Relaxed structures: InHSe

In InHSe, every In atom was replaced by Li, Na, Cu or Tl. Each began in the structure of InHSe, and the atoms and the lattice relaxed within its symmetry.

InHSe (P-1), relaxed in r2SCAN+D3(BJ) (our DFT code):
{"group": "P-1", "cell": {"a": 4.025, "b": 4.025, "c": 10.542, "alpha": 89.27, "beta": 89.96, "gamma": 60.01}, "sites": [["H", "2i", 0.4453, 0.1053, 0.9939], ["In", "2i", 0.4977, 0.005, 0.3679], ["Se", "2i", 0.1714, 0.6563, 0.7518]]}

InHSe (P-1), relaxed in rVV10 (our DFT code):
{"group": "P-1", "cell": {"a": 4.106, "b": 4.108, "c": 10.232, "alpha": 89.07, "beta": 89.93, "gamma": 60.03}, "sites": [["H", "2i", 0.445, 0.1042, 0.9937], ["In", "2i", 0.4973, 0.0062, 0.3617], ["Se", "2i", 0.1724, 0.6535, 0.7641]]}

InHSe (P-1), relaxed in HSE06+D3(BJ) (our DFT code):
{"group": "P-1", "cell": {"a": 3.989, "b": 3.99, "c": 10.095, "alpha": 89.3, "beta": 89.99, "gamma": 60.02}, "sites": [["H", "2i", 0.4457, 0.107, 0.9945], ["In", "2i", 0.4977, 0.0047, 0.3632], ["Se", "2i", 0.1716, 0.6565, 0.7619]]}

InHSe (P-1), relaxed in LDA (CP2K) (doubtful: it relaxed to a cell whose proportions differ from the given one's by over 8%):
{"group": "P-1", "cell": {"a": 3.992, "b": 3.993, "c": 9.665, "alpha": 89.96, "beta": 88.9, "gamma": 60.01}, "sites": [["H", "2i", 0.1041, 0.4463, 0.9867], ["In", "2i", 0.0071, 0.4967, 0.358], ["Se", "2i", 0.3485, 0.8262, 0.2277]]}

CuHSe (P-1), relaxed in rVV10 (our DFT code):
{"group": "P-1", "cell": {"a": 3.861, "b": 3.868, "c": 8.15, "alpha": 89.05, "beta": 88.85, "gamma": 60.29}, "sites": [["Cu", "2i", 0.1696, 0.6696, 0.407], ["H", "2i", 0.4069, 0.0922, 0.0138], ["Se", "2i", 0.1604, 0.6633, 0.7104]]}

TlHSe (P-1), relaxed in rVV10 (our DFT code):
{"group": "P-1", "cell": {"a": 4.241, "b": 4.247, "c": 10.111, "alpha": 89.03, "beta": 89.93, "gamma": 60.06}, "sites": [["H", "2i", 0.4469, 0.1011, 0.9941], ["Se", "2i", 0.1727, 0.653, 0.7746], ["Tl", "2i", 0.4974, 0.0059, 0.3559]]}

TlHSe (P-1), relaxed in rev-vdW-DF2 (VASP):
{"group": "P-1", "cell": {"a": 4.181, "b": 4.182, "c": 10.604, "alpha": 89.18, "beta": 89.97, "gamma": 60.01}, "sites": [["H", "2i", 0.4467, 0.1028, 0.9938], ["Se", "2i", 0.1717, 0.6559, 0.7596], ["Tl", "2i", 0.498, 0.0043, 0.3645]]}

TlHSe (P-1), relaxed in HSE06+D3(BJ) (our DFT code):
{"group": "P-1", "cell": {"a": 4.089, "b": 4.092, "c": 9.888, "alpha": 89.28, "beta": 89.96, "gamma": 60.03}, "sites": [["H", "2i", 0.4446, 0.1044, 0.9946], ["Se", "2i", 0.171, 0.6571, 0.7718], ["Tl", "2i", 0.4983, 0.0037, 0.3585]]}

TlHSe (P-1), relaxed in LDA (CP2K) (doubtful: it relaxed to a cell whose proportions differ from the given one's by over 8%):
{"group": "P-1", "cell": {"a": 4.116, "b": 4.118, "c": 9.516, "alpha": 88.84, "beta": 89.92, "gamma": 60.05}, "sites": [["H", "2i", 0.4461, 0.1032, 0.9886], ["Se", "2i", 0.1733, 0.6511, 0.7823], ["Tl", "2i", 0.4972, 0.0067, 0.3523]]}

LiHSe (P-1), held on the lattice of InHSe, relaxed in r2SCAN+D3(BJ) (our DFT code):
{"group": "P-1", "cell": {"a": 4.026, "b": 4.026, "c": 10.512, "alpha": 89.29, "beta": 89.95, "gamma": 60.01}, "sites": [["H", "2i", 0.4483, 0.1043, 0.9925], ["Li", "2i", 0.278, 0.2723, 0.598], ["Se", "2i", 0.0557, 0.0618, 0.3919]]}

LiHSe (P-1), held on the lattice of InHSe, relaxed in rVV10 (our DFT code):
{"group": "P-1", "cell": {"a": 4.107, "b": 4.109, "c": 10.227, "alpha": 89.06, "beta": 89.93, "gamma": 60.03}, "sites": [["H", "2i", 0.4459, 0.1037, 0.9937], ["Li", "2i", 0.2785, 0.2712, 0.6054], ["Se", "2i", 0.0552, 0.0633, 0.3864]]}

LiHSe (P-1), held on the lattice of InHSe, relaxed in HSE06+D3(BJ) (our DFT code):
{"group": "P-1", "cell": {"a": 3.989, "b": 3.991, "c": 10.093, "alpha": 89.28, "beta": 89.97, "gamma": 60.02}, "sites": [["H", "2i", 0.4198, 0.1008, 0.9937], ["Li", "2i", 0.2791, 0.2735, 0.5998], ["Se", "2i", 0.0545, 0.061, 0.3877]]}
